Relaxed structures: CoAuIn3

One point defect at a time was put into CoAuIn3: Co vacancy; Co-on-In antisite (8-fold site); Au interstitial. The perfect cell has 30 atoms. Its lattice was held, and the atoms relaxed.

A neutral Co vacancy in CoAuIn3 (P3m1), 30-atom cell, relaxed in r2SCAN:
{"group": "P31m", "cell": {"a": 7.824, "c": 11.054}, "sites": [["Au", "3c", 0, 0.6706, 0.5815], ["Au", "3c", 0, 0.6727, 0.0805], ["Co", "1a", 0, 0, 0.4315], ["Co", "2b", "1/3", "2/3", 0.4292], ["Co", "2b", "1/3", "2/3", 0.9278], ["In", "1a", 0, 0, 0.1896], ["In", "1a", 0, 0, 0.689], ["In", "2b", "1/3", "2/3", 0.1842], ["In", "2b", "1/3", "2/3", 0.6811], ["In", "3c", 0, 0.329, 0.9779], ["In", "3c", 0, 0.3332, 0.4723], ["In", "3c", 0, 0.6557, 0.8293], ["In", "3c", 0, 0.6653, 0.3298]]}

A neutral Co vacancy in CoAuIn3 (P3m1), 30-atom cell, relaxed in PBEsol:
{"group": "P31m", "cell": {"a": 7.782, "c": 10.989}, "sites": [["Au", "3c", 0, 0.3289, 0.5805], ["Au", "3c", 0, 0.33, 0.0795], ["Co", "1a", 0, 0, 0.4319], ["Co", "2b", "1/3", "2/3", 0.4308], ["Co", "2b", "1/3", "2/3", 0.9295], ["In", "1a", 0, 0, 0.1883], ["In", "1a", 0, 0, 0.6908], ["In", "2b", "1/3", "2/3", 0.1849], ["In", "2b", "1/3", "2/3", 0.6816], ["In", "3c", 0, 0.334, 0.329], ["In", "3c", 0, 0.3453, 0.8286], ["In", "3c", 0, 0.6665, 0.4728], ["In", "3c", 0, 0.6735, 0.9774]]}

A neutral Co-on-In antisite (8-fold site) in CoAuIn3 (P3m1), 30-atom cell, spin-polarized, relaxed in PBEsol:
{"group": "P31m", "cell": {"a": 7.782, "c": 10.989}, "sites": [["Au", "3c", 0, 0.3098, 0.5806], ["Au", "3c", 0, 0.3287, 0.078], ["Co", "1a", 0, 0, 0.4358], ["Co", "1a", 0, 0, 0.7032], ["Co", "1a", 0, 0, 0.9268], ["Co", "2b", "1/3", "2/3", 0.4307], ["Co", "2b", "1/3", "2/3", 0.9289], ["In", "1a", 0, 0, 0.1879], ["In", "2b", "1/3", "2/3", 0.184], ["In", "2b", "1/3", "2/3", 0.6844], ["In", "3c", 0, 0.3144, 0.8236], ["In", "3c", 0, 0.333, 0.3295], ["In", "3c", 0, 0.6595, 0.9704], ["In", "3c", 0, 0.6599, 0.4813]]}

A neutral Au interstitial in CoAuIn3 (P3m1), 30-atom cell, relaxed in r2SCAN:
{"group": "P31m", "cell": {"a": 7.824, "c": 11.054}, "sites": [["Au", "1a", 0, 0, 0.7924], ["Au", "3c", 0, 0.3358, 0.5771], ["Au", "3c", 0, 0.3411, 0.0794], ["Co", "3c", 0, 0.6703, 0.4249], ["Co", "3c", 0, 0.6761, 0.9263], ["In", "1a", 0, 0, 0.0295], ["In", "1a", 0, 0, 0.4678], ["In", "2b", "1/3", "2/3", 0.4658], ["In", "2b", "1/3", "2/3", 0.9711], ["In", "3c", 0, 0.3311, 0.3273], ["In", "3c", 0, 0.3522, 0.8275], ["In", "3c", 0, 0.6622, 0.1853], ["In", "3c", 0, 0.6659, 0.6752]]}

A neutral Au interstitial in CoAuIn3 (P3m1), 30-atom cell, relaxed in PBEsol:
{"group": "P31m", "cell": {"a": 7.782, "c": 10.989}, "sites": [["Au", "1a", 0, 0, 0.7873], ["Au", "3c", 0, 0.6595, 0.0786], ["Au", "3c", 0, 0.6648, 0.5762], ["Co", "3c", 0, 0.323, 0.9278], ["Co", "3c", 0, 0.3298, 0.4262], ["In", "1a", 0, 0, 0.0267], ["In", "1a", 0, 0, 0.4699], ["In", "2b", "1/3", "2/3", 0.4661], ["In", "2b", "1/3", "2/3", 0.9718], ["In", "3c", 0, 0.3354, 0.676], ["In", "3c", 0, 0.3379, 0.1856], ["In", "3c", 0, 0.6479, 0.8273], ["In", "3c", 0, 0.6698, 0.3266]]}
